Crystal record: Li4AgCu (Amm2)

Li4AgCu was modelled from Ag5Cu (Amm2) by replacing 80% of the Ag by Li in an ordered pattern.

The geometry is from r2SCAN (our DFT code, 500 eV cutoff) under symmetry constraints. Values from the hybrid HSE06 (our DFT code), PBEsol (our DFT code) and the machine-learned potential PET-MAD-S 1.6 follow a separate relaxation.

Computing times, on virtual CPUs of a shared AMD EPYC server
Method | k-points | One run
r2SCAN (our DFT code) | 12×8×12 | 1.7 min on 1 CPU
r2SCAN (VASP) | 12×8×12 | not given
PBEsol (our DFT code) | 12×8×12 | 62 s on 1 CPU
r2SCAN+SOC (our DFT code) | 12×8×12 | 2.1 min on 2 CPUs
HISS (our DFT code) | 10×7×10 | 72 s on 6 CPUs
HSE06 (our DFT code) | 10×7×10 | 70 s on 6 CPUs
PET-MAD-S 1.6 | n/a | under 1 s on 1 CPU
One run is the wall time to compute the 6-atom cell from scratch, at fixed geometry with those k-points, plus any analysis of its bands, orbitals and charges, which differs between methods.

HSE06 tends to make a metal's bands too wide and its moments too large, so a GGA is often nearer to measurement. The density of states is a broadened average over interpolated bands, and can be 20% or more from the value at the Fermi level itself.

The crystal is orthorhombic (Amm2). Its primitive cell in POSCAR format:
Li4AgCu
1.0
0 -2.7595 0
4.5361 0 0
0 1.3798 7.2716
Cu Li Ag
1 4 1
Direct
0.9961 0 0.9921
0.6581 0 0.3161
0.3374 0 0.6749
0.8938 0.5 0.7876
0.5576 0.5 0.1152
0.2273 0.5 0.4547

Method | Formation energy (eV/atom) | Volume per atom (Å³) | Bulk modulus (GPa) | Density of states within 0.4 eV of E_F (states/eV per atom)
r2SCAN | −0.034 | 15.17 | n/a | 0.32
HSE06 | −0.067 | 15.71 | n/a | 0.29
PBEsol | −0.050 | 14.78 | n/a | 0.35
PET-MAD-S 1.6 | −0.036 | 14.94 | 33 | n/a

It has no band gap in r2SCAN. It has none in HISS or HSE06 either.

At 0 K, PET-MAD-S 1.6 finds no imaginary vibration in a supercell of 48 atoms.